Relaxed structures: Fe2NiPtB4

Biaxial strain was applied to Fe2NiPtB4 in the (001) plane. Positive strain is tensile. Indices refer to the conventional cell of the ordered crystal (Pm). The atoms and the rest of the lattice relaxed, so that the only stress is the imposed one.

Fe2NiPtB4 (Pm), spin-polarized, relaxed in r2SCAN (VASP) (doubtful):
{"group": "Pm", "cell": {"a": 4.05, "b": 3.04, "c": 5.7, "beta": 91.14}, "sites": [["B", "1a", 0.3562, 0, 0.0538], ["B", "1a", 0.6252, 0, 0.5194], ["B", "1b", 0.1403, 0.5, 0.9787], ["B", "1b", 0.8689, 0.5, 0.4517], ["Fe", "1a", 0.132, 0, 0.6584], ["Fe", "1a", 0.8721, 0, 0.1928], ["Ni", "1b", 0.3635, 0.5, 0.3228], ["Pt", "1b", 0.6418, 0.5, 0.8224]]}

Fe2NiPtB4 (Pm), -1% biaxial strain in the (001) plane, spin-polarized, relaxed in PBEsol (VASP):
{"group": "Pm", "cell": {"a": 3.933, "b": 3.081, "c": 5.527, "beta": 90.95}, "sites": [["B", "1a", 0.3555, 0, 0.0451], ["B", "1a", 0.633, 0, 0.5158], ["B", "1b", 0.1229, 0.5, 0.9853], ["B", "1b", 0.8871, 0.5, 0.4555], ["Fe", "1a", 0.1247, 0, 0.6601], ["Fe", "1a", 0.8733, 0, 0.1882], ["Ni", "1b", 0.3738, 0.5, 0.3261], ["Pt", "1b", 0.6298, 0.5, 0.8239]]}

Fe2NiPtB4 (Pm), -2% biaxial strain in the (001) plane, spin-polarized, relaxed in PBEsol (VASP):
{"group": "Pm", "cell": {"a": 3.893, "b": 3.05, "c": 5.616, "beta": 90.84}, "sites": [["B", "1a", 0.358, 0, 0.047], ["B", "1a", 0.6313, 0, 0.5155], ["B", "1b", 0.1233, 0.5, 0.9874], ["B", "1b", 0.8854, 0.5, 0.4555], ["Fe", "1a", 0.126, 0, 0.6553], ["Fe", "1a", 0.8718, 0, 0.1884], ["Ni", "1b", 0.3735, 0.5, 0.3259], ["Pt", "1b", 0.6307, 0.5, 0.825]]}

Fe2NiPtB4 (Pm), -3% biaxial strain in the (001) plane, spin-polarized, relaxed in PBEsol (VASP):
{"group": "Pm", "cell": {"a": 3.853, "b": 3.019, "c": 5.71, "beta": 90.7}, "sites": [["B", "1a", 0.361, 0, 0.0494], ["B", "1a", 0.6298, 0, 0.515], ["B", "1b", 0.1234, 0.5, 0.9898], ["B", "1b", 0.8839, 0.5, 0.4553], ["Fe", "1a", 0.1266, 0, 0.6502], ["Fe", "1a", 0.871, 0, 0.188], ["Ni", "1b", 0.3734, 0.5, 0.3259], ["Pt", "1b", 0.631, 0.5, 0.8264]]}

Fe2NiPtB4 (Pm), -3% biaxial strain in the (001) plane, spin-polarized, relaxed in r2SCAN (VASP) (doubtful):
{"group": "Pm", "cell": {"a": 3.928, "b": 2.949, "c": 5.958, "beta": 90.87}, "sites": [["B", "1a", 0.3651, 0, 0.0585], ["B", "1a", 0.6243, 0, 0.5187], ["B", "1b", 0.1335, 0.5, 0.9866], ["B", "1b", 0.8729, 0.5, 0.4517], ["Fe", "1a", 0.1275, 0, 0.6447], ["Fe", "1a", 0.8726, 0, 0.1877], ["Ni", "1b", 0.3699, 0.5, 0.3253], ["Pt", "1b", 0.6343, 0.5, 0.8268]]}

Fe2NiPtB4 (Pm), -3% biaxial strain in the (001) plane, other dimensions held, spin-polarized, relaxed in PBEsol (VASP):
{"group": "Pm", "cell": {"a": 3.853, "b": 3.019, "c": 5.438, "beta": 90.98}, "sites": [["B", "1a", 0.357, 0, 0.0462], ["B", "1a", 0.6306, 0, 0.5156], ["B", "1b", 0.1227, 0.5, 0.9851], ["B", "1b", 0.8881, 0.5, 0.4554], ["Fe", "1a", 0.1257, 0, 0.6611], ["Fe", "1a", 0.8726, 0, 0.188], ["Ni", "1b", 0.3735, 0.5, 0.3256], ["Pt", "1b", 0.6299, 0.5, 0.8231]]}
